Relaxed structures: Pt4Zn3Ga3

Biaxial strain was applied to Pt4Zn3Ga3 in the (001) plane. Positive strain is tensile. Indices refer to the conventional cell of the ordered crystal (P2/m). On the hexagonal axes of the simpler crystal in which Zn and Ga aren't told apart, (001) is of the type {10-10}. The atoms and the rest of the lattice relaxed, so that the only stress is the imposed one.

Pt4Zn3Ga3 (P2/m), +0.8% biaxial strain in the (001) plane, relaxed in PBE (GPAW):
{"group": "P2/m", "cell": {"a": 5.337, "b": 4.291, "c": 7.345, "beta": 90.32}, "sites": [["Ga", "1f", 0, 0.5, 0.5], ["Ga", "2m", 0.3612, 0, 0.3215], ["Pt", "2m", 0.1693, 0, 0.6585], ["Pt", "2n", 0.1575, 0.5, 0.1737], ["Zn", "1a", 0, 0, 0], ["Zn", "2n", 0.3568, 0.5, 0.8421]]}

Pt4Zn3Ga3 (P2/m), +1.6% biaxial strain in the (001) plane, relaxed in PBE (GPAW):
{"group": "P2/m", "cell": {"a": 5.379, "b": 4.325, "c": 7.277, "beta": 90.55}, "sites": [["Ga", "1f", 0, 0.5, 0.5], ["Ga", "2m", 0.3612, 0, 0.3199], ["Pt", "2m", 0.1712, 0, 0.658], ["Pt", "2n", 0.1581, 0.5, 0.1731], ["Zn", "1a", 0, 0, 0], ["Zn", "2n", 0.3577, 0.5, 0.8395]]}

Pt4Zn3Ga3 (P2/m), +2.4% biaxial strain in the (001) plane, relaxed in PBE (GPAW):
{"group": "P2/m", "cell": {"a": 5.422, "b": 4.359, "c": 7.207, "beta": 90.84}, "sites": [["Ga", "1f", 0, 0.5, 0.5], ["Ga", "2m", 0.3614, 0, 0.3183], ["Pt", "2m", 0.1732, 0, 0.6576], ["Pt", "2n", 0.159, 0.5, 0.1724], ["Zn", "1a", 0, 0, 0], ["Zn", "2n", 0.3587, 0.5, 0.8368]]}

Pt4Zn3Ga3 (P2/m), +2.4% biaxial strain in the (001) plane, other dimensions held, relaxed in PBE (GPAW):
{"group": "P2/m", "cell": {"a": 5.422, "b": 4.359, "c": 7.411, "beta": 90.13}, "sites": [["Ga", "1f", 0, 0.5, 0.5], ["Ga", "2m", 0.3615, 0, 0.3203], ["Pt", "2m", 0.1706, 0, 0.6567], ["Pt", "2n", 0.1588, 0.5, 0.1742], ["Zn", "1a", 0, 0, 0], ["Zn", "2n", 0.3551, 0.5, 0.8413]]}
